Relaxed structures: MnFe5CoNi5

The amount of Cu in MnFe5CoNi5 was varied, by putting it in place of one Ni atom (site 2 of 5) in cells of 48, 24 and 12 atoms. In each cell the atoms and the lattice relaxed.

MnFe5CoNi5 (P4mm), spin-polarized, relaxed in r2SCAN (doubtful):
{"group": "P4mm", "cell": {"a": 2.607, "c": 20.186}, "sites": [["Co", "1b", 0.5, 0.5, 0.0868], ["Fe", "1a", 0, 0, 0.1639], ["Fe", "1a", 0, 0, 0.3307], ["Fe", "1a", 0, 0, 0.499], ["Fe", "1a", 0, 0, 0.6672], ["Fe", "1a", 0, 0, 0.8355], ["Mn", "1a", 0, 0, 0.0031], ["Ni", "1b", 0.5, 0.5, 0.2455], ["Ni", "1b", 0.5, 0.5, 0.4151], ["Ni", "1b", 0.5, 0.5, 0.5831], ["Ni", "1b", 0.5, 0.5, 0.751], ["Ni", "1b", 0.5, 0.5, 0.9191]]}

Cu substituting for Ni (site 2 of 5) in MnFe5CoNi5 (P4mm), 5% Cu, spin-polarized, relaxed in PBEsol:
{"group": "I4mm", "cell": {"a": 4.906, "c": 42.41}, "sites": [["Co", "2a", 0, 0, 0.29], ["Co", "2a", 0, 0, 0.7901], ["Co", "4b", 0, 0.5, 0.2901], ["Cu", "2a", 0, 0, 0.6257], ["Fe", "8c", 0.2485, 0.2485, 0.0833], ["Fe", "8c", 0.2486, 0.2486, 0.1681], ["Fe", "8c", 0.2499, 0.2499, 0.4995], ["Fe", "8c", 0.25, 0.25, 0.3321], ["Fe", "8c", 0.25, 0.25, 0.9158], ["Mn", "8c", 0.2497, 0.2497, 0.7519], ["Ni", "2a", 0, 0, 0.0414], ["Ni", "2a", 0, 0, 0.1258], ["Ni", "2a", 0, 0, 0.2104], ["Ni", "2a", 0, 0, 0.3739], ["Ni", "2a", 0, 0, 0.4577], ["Ni", "2a", 0, 0, 0.5416], ["Ni", "2a", 0, 0, 0.7103], ["Ni", "2a", 0, 0, 0.8739], ["Ni", "2a", 0, 0, 0.9577], ["Ni", "4b", 0, 0.5, 0.0415], ["Ni", "4b", 0, 0.5, 0.1259], ["Ni", "4b", 0, 0.5, 0.2103], ["Ni", "4b", 0, 0.5, 0.3739], ["Ni", "4b", 0, 0.5, 0.4576]]}

Cu substituting for Ni (site 2 of 5) in MnFe5CoNi5 (P4mm), 5% Cu, spin-polarized, relaxed in r2SCAN (doubtful):
{"group": "I4mm", "cell": {"a": 5.203, "c": 40.606}, "sites": [["Co", "2a", 0, 0, 0.2935], ["Co", "2a", 0, 0, 0.7936], ["Co", "4b", 0, 0.5, 0.2936], ["Cu", "2a", 0, 0, 0.6256], ["Fe", "8c", 0.2478, 0.2478, 0.1683], ["Fe", "8c", 0.2479, 0.2479, 0.083], ["Fe", "8c", 0.2492, 0.2492, 0.4992], ["Fe", "8c", 0.2499, 0.2499, 0.3321], ["Fe", "8c", 0.2499, 0.2499, 0.9153], ["Mn", "8c", 0.2497, 0.2497, 0.7518], ["Ni", "2a", 0, 0, 0.0406], ["Ni", "2a", 0, 0, 0.1255], ["Ni", "2a", 0, 0, 0.2103], ["Ni", "2a", 0, 0, 0.3729], ["Ni", "2a", 0, 0, 0.4573], ["Ni", "2a", 0, 0, 0.5417], ["Ni", "2a", 0, 0, 0.7095], ["Ni", "2a", 0, 0, 0.8729], ["Ni", "2a", 0, 0, 0.9574], ["Ni", "4b", 0, 0.5, 0.041], ["Ni", "4b", 0, 0.5, 0.1255], ["Ni", "4b", 0, 0.5, 0.2099], ["Ni", "4b", 0, 0.5, 0.3729], ["Ni", "4b", 0, 0.5, 0.4573]]}

Cu substituting for Ni (site 2 of 5) in MnFe5CoNi5 (P4mm), 10% Cu, spin-polarized, relaxed in PBEsol:
24
Lattice="3.4727 0 0 0 -3.4727 0 -1.7364 1.7364 -21.238" pbc="T T T"
Mn 1.736 -1.736 -21.142
Mn 0 0 -21.142
Co 0 -1.736 -19.519
Co 1.736 0 -19.52
Fe 1.736 -1.736 -17.749
Fe 0 0 -17.749
Ni 0 -1.736 -15.977
Ni 1.736 0 -15.976
Fe 1.736 -1.736 -14.202
Fe 0 0 -14.202
Ni 0 -1.736 -12.426
Ni 1.736 0 -12.429
Fe 1.736 -1.736 -10.652
Fe 0 0 -10.652
Ni 0 -1.736 -8.873
Ni 1.736 0 -8.874
Fe 1.736 -1.736 -7.105
Fe 0 0 -7.105
Cu 0 -1.736 -5.279
Ni 1.736 0 -5.272
Fe 1.736 -1.736 -3.454
Fe 0 0 -3.454
Ni 0 -1.736 -1.668
Ni 1.736 0 -1.673

Cu substituting for Ni (site 2 of 5) in MnFe5CoNi5 (P4mm), 10% Cu, spin-polarized, relaxed in r2SCAN (doubtful):
24
Lattice="3.6788 0 0 0 -3.6788 0 -1.8394 1.8394 -20.3725" pbc="T T T"
Mn 1.839 -1.839 -20.285
Mn 0 0 -20.285
Co 0 -1.839 -18.581
Co 1.839 0 -18.582
Fe 1.839 -1.839 -17.017
Fe 0 0 -17.017
Ni 0 -1.839 -15.369
Ni 1.839 0 -15.371
Fe 1.839 -1.839 -13.64
Fe 0 0 -13.64
Ni 0 -1.839 -11.934
Ni 1.839 0 -11.932
Fe 1.839 -1.839 -10.235
Fe 0 0 -10.235
Ni 0 -1.839 -8.528
Ni 1.839 0 -8.54
Fe 1.839 -1.839 -6.832
Fe 0 0 -6.832
Cu 0 -1.839 -5.069
Ni 1.839 0 -5.078
Fe 1.839 -1.839 -3.307
Fe 0 0 -3.307
Ni 0 -1.839 -1.616
Ni 1.839 0 -1.613

Cu substituting for Ni (site 2 of 5) in MnFe5CoNi5 (P4mm), 20% Cu, spin-polarized, relaxed in PBEsol:
12
Lattice="1.7352 -1.7352 0 1.7352 1.7352 0 0 0 21.3165" pbc="T T T"
Mn 0 0 0.109
Co 1.735 0 1.728
Fe 0 0 3.51
Ni 1.735 0 5.282
Fe 0 0 7.058
Ni 1.735 0 8.834
Fe 0 0 10.609
Ni 1.735 0 12.389
Fe 0 0 14.153
Cu 1.735 0 16.019
Fe 0 0 17.883
Ni 1.735 0 19.667

Cu substituting for Ni (site 2 of 5) in MnFe5CoNi5 (P4mm), 20% Cu, spin-polarized, relaxed in r2SCAN (doubtful):
12
Lattice="1.857 -1.857 0 1.857 1.857 0 0 0 20.1278" pbc="T T T"
Mn 0 0 0.106
Co 1.857 0 1.771
Fe 0 0 3.3
Ni 1.857 0 4.926
Fe 0 0 6.634
Ni 1.857 0 8.324
Fe 0 0 10.004
Ni 1.857 0 11.681
Fe 0 0 13.363
Cu 1.857 0 15.128
Fe 0 0 16.898
Ni 1.857 0 18.569
